Relaxed structures: Hf2ZrTiO8

In Hf2ZrTiO8, every Ti atom was replaced by Si, Ge or Nb. Each began in the structure of Hf2ZrTiO8, and the atoms and the lattice relaxed within its symmetry.

Hf2ZrTiO8 (P-4m2), unstable to distortion according to a learned potential, relaxed in PBE (VASP):
{"group": "P-4m2", "cell": {"a": 3.556, "c": 10.481}, "sites": [["Hf", "2e", 0, 0, 0.2458], ["O", "2g", 0, 0.5, 0.0854], ["O", "2g", 0, 0.5, 0.3415], ["O", "2g", 0, 0.5, 0.5978], ["O", "2g", 0, 0.5, 0.8481], ["Ti", "1b", 0.5, 0.5, 0], ["Zr", "1c", 0.5, 0.5, 0.5]]}

Hf2ZrSiO8 (P-4m2), unstable to distortion according to a learned potential, relaxed in PBE (VASP):
{"group": "P-4m2", "cell": {"a": 3.492, "c": 10.698}, "sites": [["Hf", "2e", 0, 0, 0.2462], ["O", "2g", 0, 0.5, 0.0736], ["O", "2g", 0, 0.5, 0.3394], ["O", "2g", 0, 0.5, 0.5958], ["O", "2g", 0, 0.5, 0.8444], ["Si", "1b", 0.5, 0.5, 0], ["Zr", "1c", 0.5, 0.5, 0.5]]}

Hf2ZrGeO8 (P-4m2), unstable to distortion according to a learned potential, relaxed in PBE (VASP):
{"group": "P-4m2", "cell": {"a": 3.541, "c": 10.685}, "sites": [["Ge", "1b", 0.5, 0.5, 0], ["Hf", "2e", 0, 0, 0.2487], ["O", "2g", 0, 0.5, 0.0827], ["O", "2g", 0, 0.5, 0.3409], ["O", "2g", 0, 0.5, 0.5948], ["O", "2g", 0, 0.5, 0.8415], ["Zr", "1c", 0.5, 0.5, 0.5]]}

Hf2ZrNbO8 (P-4m2), relaxed in PBE (VASP):
{"group": "P-4m2", "cell": {"a": 3.592, "c": 10.402}, "sites": [["Hf", "2e", 0, 0, 0.2472], ["Nb", "1b", 0.5, 0.5, 0], ["O", "2g", 0, 0.5, 0.0941], ["O", "2g", 0, 0.5, 0.3448], ["O", "2g", 0, 0.5, 0.5997], ["O", "2g", 0, 0.5, 0.8506], ["Zr", "1c", 0.5, 0.5, 0.5]]}

Hf2ZrSiO8 (P-4m2), held on the lattice of Hf2ZrTiO8, relaxed in PBE (VASP):
{"group": "P-4m2", "cell": {"a": 3.556, "c": 10.481}, "sites": [["Hf", "2e", 0, 0, 0.2462], ["O", "2g", 0, 0.5, 0.0767], ["O", "2g", 0, 0.5, 0.3396], ["O", "2g", 0, 0.5, 0.596], ["O", "2g", 0, 0.5, 0.8447], ["Si", "1b", 0.5, 0.5, 0], ["Zr", "1c", 0.5, 0.5, 0.5]]}
